Relaxed structures: BaCo2F6

In BaCo2F6, one Co atom in 6 was replaced by Mn or Fe. All runs used one cell of 27 atoms, in which the atoms and the lattice relaxed.

BaCo2F6 (P-31m), spin-polarized, relaxed in PBEsol (our DFT code):
{"group": "P-31m", "cell": {"a": 5.316, "c": 5.612}, "sites": [["Ba", "1a", 0, 0, 0], ["Co", "2d", "1/3", "2/3", 0.5], ["F", "6k", 0, 0.3666, 0.2987]]}

BaCo2F6 (P-31m), spin-polarized, relaxed in SOGGA (VASP):
{"group": "P-31m", "cell": {"a": 5.292, "c": 5.614}, "sites": [["Ba", "1a", 0, 0, 0], ["Co", "2d", "1/3", "2/3", 0.5], ["F", "6k", 0, 0.3664, 0.2983]]}

BaCo2F6 (P-31m), spin-polarized, relaxed in r2SCAN+rVV10 (our DFT code):
{"group": "P-31m", "cell": {"a": 5.375, "c": 5.545}, "sites": [["Ba", "1a", 0, 0, 0], ["Co", "2d", "1/3", "2/3", 0.5], ["F", "6k", 0, 0.3681, 0.2996]]}

BaCo2F6 (P-31m), spin-polarized, relaxed in HSEsol (our DFT code):
{"group": "P-31m", "cell": {"a": 5.371, "c": 5.501}, "sites": [["Ba", "1a", 0, 0, 0], ["Co", "2d", "1/3", "2/3", 0.5], ["F", "6k", 0, 0.3677, 0.3006]]}

BaCo2F6 (P-31m), spin-polarized, relaxed in AM05 (SIESTA):
{"group": "P-31m", "cell": {"a": 5.263, "c": 5.75}, "sites": [["Ba", "1a", 0, 0, 0], ["Co", "2d", "1/3", "2/3", 0.5], ["F", "6k", 0, 0.3698, 0.2964]]}

Mn substituting for Co in BaCo2F6 (P-31m), 1 in 6, spin-polarized, relaxed in r2SCAN (our DFT code):
{"group": "R32", "cell": {"a": 9.397, "c": 16.687}, "sites": [["Ba", "9e", 0, 0.6597, 0.5], ["Co", "6c", 0, 0, 0.337], ["Co", "9d", 0, 0.3389, 0], ["F", "18f", 0.078, 0.2129, 0.071], ["F", "18f", 0.0882, 0.209, 0.73], ["F", "18f", 0.0948, 0.2133, 0.4006], ["Mn", "3a", 0, 0, 0]]}

Mn substituting for Co in BaCo2F6 (P-31m), 1 in 6, spin-polarized, relaxed in PBEsol (our DFT code):
{"group": "R32", "cell": {"a": 9.275, "c": 16.763}, "sites": [["Ba", "9e", 0, 0.6589, 0.5], ["Co", "6c", 0, 0, 0.336], ["Co", "9d", 0, 0.3418, 0], ["F", "18f", 0.0805, 0.2156, 0.0704], ["F", "18f", 0.0849, 0.2079, 0.7323], ["F", "18f", 0.0981, 0.2129, 0.4007], ["Mn", "3a", 0, 0, 0]]}

Mn substituting for Co in BaCo2F6 (P-31m), 1 in 6, spin-polarized, relaxed in SOGGA (VASP):
{"group": "R32", "cell": {"a": 9.238, "c": 16.762}, "sites": [["Ba", "9e", 0, 0.6579, 0.5], ["Co", "6c", 0, 0, 0.3362], ["Co", "9d", 0, 0.3427, 0], ["F", "18f", 0.0803, 0.2161, 0.0707], ["F", "18f", 0.0843, 0.2075, 0.7325], ["F", "18f", 0.0992, 0.2132, 0.4009], ["Mn", "3a", 0, 0, 0]]}

Mn substituting for Co in BaCo2F6 (P-31m), 1 in 6, spin-polarized, relaxed in r2SCAN+rVV10 (our DFT code):
{"group": "R32", "cell": {"a": 9.351, "c": 16.586}, "sites": [["Ba", "9d", 0, 0.6566, 0], ["Co", "6c", 0, 0, 0.1604], ["Co", "9e", 0, 0.3391, 0.5], ["F", "18f", 0.0741, 0.211, 0.5727], ["F", "18f", 0.0897, 0.2084, 0.2283], ["F", "18f", 0.0951, 0.2147, 0.9024], ["Mn", "3b", 0, 0, 0.5]]}

Mn substituting for Co in BaCo2F6 (P-31m), 1 in 6, spin-polarized, relaxed in HSEsol (our DFT code):
{"group": "R32", "cell": {"a": 9.349, "c": 16.489}, "sites": [["Ba", "9e", 0, 0.6619, 0.5], ["Co", "6c", 0, 0, 0.3355], ["Co", "9d", 0, 0.3385, 0], ["F", "18f", 0.081, 0.2144, 0.0702], ["F", "18f", 0.0875, 0.2093, 0.7314], ["F", "18f", 0.0941, 0.2123, 0.4], ["Mn", "3a", 0, 0, 0]]}

Mn substituting for Co in BaCo2F6 (P-31m), 1 in 6, spin-polarized, relaxed in HSE06 (our DFT code):
{"group": "R32", "cell": {"a": 9.482, "c": 16.629}, "sites": [["Ba", "9e", 0, 0.6629, 0.5], ["Co", "6c", 0, 0, 0.335], ["Co", "9d", 0, 0.3381, 0], ["F", "18f", 0.082, 0.2144, 0.0698], ["F", "18f", 0.0873, 0.2095, 0.7317], ["F", "18f", 0.0931, 0.2119, 0.3999], ["Mn", "3a", 0, 0, 0]]}

Mn substituting for Co in BaCo2F6 (P-31m), 1 in 6, spin-polarized, relaxed in AM05 (SIESTA):
{"group": "R32", "cell": {"a": 9.199, "c": 17.142}, "sites": [["Ba", "9e", 0, 0.6566, 0.5], ["Co", "6c", 0, 0, 0.3331], ["Co", "9d", 0, 0.3479, 0], ["F", "18f", 0.0729, 0.2034, 0.7374], ["F", "18f", 0.0812, 0.2186, 0.0688], ["F", "18f", 0.1039, 0.2108, 0.3991], ["Mn", "3a", 0, 0, 0]]}

Fe substituting for Co in BaCo2F6 (P-31m), 1 in 6, spin-polarized, relaxed in PBEsol (our DFT code):
{"group": "R32", "cell": {"a": 9.187, "c": 16.945}, "sites": [["Ba", "9e", 0, 0.6671, 0.5], ["Co", "6c", 0, 0, 0.3337], ["Co", "9d", 0, 0.3349, 0], ["F", "18f", 0.0855, 0.2072, 0.0684], ["F", "18f", 0.09, 0.2112, 0.401], ["F", "18f", 0.0904, 0.2122, 0.7331], ["Fe", "3a", 0, 0, 0]]}

Fe substituting for Co in BaCo2F6 (P-31m), 1 in 6, spin-polarized, relaxed in r2SCAN+rVV10 (our DFT code):
{"group": "R32", "cell": {"a": 9.363, "c": 16.517}, "sites": [["Ba", "9d", 0, 0.6616, 0], ["Co", "6c", 0, 0, 0.166], ["Co", "9e", 0, 0.3393, 0.5], ["F", "18f", 0.0823, 0.2076, 0.2344], ["F", "18f", 0.0862, 0.2148, 0.5664], ["F", "18f", 0.0943, 0.2111, 0.8998], ["Fe", "3b", 0, 0, 0.5]]}

Fe substituting for Co in BaCo2F6 (P-31m), 1 in 6, spin-polarized, relaxed in AM05 (SIESTA):
{"group": "R32", "cell": {"a": 9.106, "c": 17.359}, "sites": [["Ba", "9d", 0, 0.6656, 0], ["Co", "6c", 0, 0, 0.1674], ["Co", "9e", 0, 0.338, 0.5], ["F", "18f", 0.0837, 0.2099, 0.236], ["F", "18f", 0.0864, 0.2091, 0.5675], ["F", "18f", 0.0924, 0.2102, 0.9006], ["Fe", "3b", 0, 0, 0.5]]}
